Computed properties of Cu2TaNbS6 (Pmc21)

The starting structure is that of CuTaS3 (Pnma), with half of the Ta replaced by Nb in one ordered arrangement.

We optimised the atoms and lattice with plane-wave PBE in VASP, keeping the symmetry. We then ran the hybrid r2SCAN0 (VASP) on the result. For comparison we relaxed it with the machine-learned potential PET-OMAD-S.

Computing times, on virtual CPUs of a shared server
Method | k-points | One run
PBE (VASP) | 6×2×2 | 2.7 min on 6 CPUs
r2SCAN0 (VASP) | 3×1×1 | 3.3 min on 4 CPUs
PET-OMAD-S | n/a | under 1 s on 1 CPU
One run is the wall time to compute the 20-atom cell from scratch, at fixed geometry with those k-points, plus any analysis of its bands, orbitals and charges, which differs between methods.

The formation energy's elemental references include the S8 molecule.

The crystal is orthorhombic (Pmc21). Its primitive cell in POSCAR format:
Cu2TaNbS6
1.0
0 3.519 0
11.9808 0 0
0 0 -9.6216
S Cu Nb Ta
12 4 2 2
Direct
0 0.348 0.4193
0.5 0.5737 0.5836
0 0.9275 0.4159
0.5 0.4263 0.0836
0 0.3492 0.7768
0.5 0.1528 0.224
0 0.6508 0.2768
0.5 0.8472 0.724
0 0.652 0.9193
0.5 0.8483 0.08
0.5 0.1517 0.58
0 0.0725 0.9159
0 0.5358 0.7296
0.5 0.0348 0.7698
0 0.4642 0.2296
0.5 0.9652 0.2698
0.5 0.6169 0.1066
0.5 0.3831 0.6066
0 0.8816 0.8943
0 0.1184 0.3943

At 0 K, PET-OMAD-S finds no imaginary vibration in a supercell of 80 atoms.

Property | Method and value
Band gap (eV) | PBE gives 0.32, r2SCAN0 gives 1.97
Formation energy (eV/atom) | PBE gives −0.760, PET-OMAD-S gives −0.807
Volume per atom (Å³) | PBE gives 20.28, PET-OMAD-S gives 18.98
Bulk modulus (GPa) | PET-OMAD-S gives 49
Harmonic-mean electron mass (m_e) | PBE gives 1.064

In PBE the gap is direct; the valence edge is mainly Cu d and S p.